Mo3MnInSnC2 (P3m1)

This crystal was modelled from Mo3MnGa2C2 (P3m1) by replacing Ga by In, then making a 1 + 1 superlattice of In and Sn (0001) planes.

Method
We optimised the atoms and lattice with plane-wave PBEsol in VASP, keeping the symmetry. We then ran r2SCAN (GPAW) and HLE17 (VASP) on the result. For comparison we relaxed it with the machine-learned potential PET-OMat-S.

Computing times, on virtual CPUs of a shared Intel Xeon server
Method | k-points | One run
PBEsol (VASP) | 14×14×3 | not given
r2SCAN (GPAW) | 14×14×3 | 8.4 min on 8 CPUs
HLE17 (VASP) | 14×14×3 | not given
PET-OMat-S | n/a | under 1 s on 1 CPU
PBEsol+DMFT (w2dynamics) | 14×14×4 | not given
One run is the wall time to compute the 8-atom cell from scratch, at fixed geometry with those k-points, plus any analysis of its bands, orbitals and charges, which differs between methods. DMFT's k-points and times are for primitive cells, which can have fewer atoms, and one run covers its bands and all the iterations of its loop.

The formation energy's elemental references include diamond-cubic C and antiferromagnetic fcc Mn. HLE17 is the meta-GGA TPSS with its exchange raised by a quarter and its correlation halved, for band gaps. The density of states is a broadened average over interpolated bands, and can be 20% or more from the value at the Fermi level itself. The spins were started parallel, and another order may lie lower.

Structure
The crystal is trigonal, P3m1 (No. 156), with a = 3.096 Å, c = 13.284 Å. Its sites are C 1b (1/3, 2/3, 0.4244), 1b (1/3, 2/3, 0.9014); Mn 1a (0, 0, 0.8383); Sn 1c (2/3, 1/3, 0.6806); In 1a (0, 0, 0.1641); Mo 1c (2/3, 1/3, 0.9882), 1c (2/3, 1/3, 0.3409), 1a (0, 0, 0.5090).

Properties
Property | Method and value
Formation energy (eV/atom) | PBEsol gives −0.067, PET-OMat-S gives −0.021
Spin moment per atom (μB) | PBEsol gives 0.14, r2SCAN gives 0.20, HLE17 gives 0.30
Volume per atom (Å³) | PBEsol gives 13.78, PET-OMat-S gives 14.23
Bulk modulus (GPa) | PET-OMat-S gives 128
Density of states within 0.4 eV of E_F (states/eV per atom) | PBEsol gives 0.66, r2SCAN gives 0.58, HLE17 gives 0.69

It has no band gap in PBEsol, and the states at the Fermi level are mainly Mo d and Mn d. Dynamical mean-field theory (PBEsol+DMFT in w2dynamics; U = 6 eV and J = 0.76 eV on Mn d; U = 3.2 eV and J = 0.53 eV on Mo d) describes the paramagnet at 600 K. Such results depend on U and J. The paramagnet is a Fermi liquid. It has a mass enhancement of 1.5 and unscreened d moments of up to 0.8 μB.

Stability
At 0 K, PET-OMat-S finds no imaginary vibration in a supercell of 32 atoms.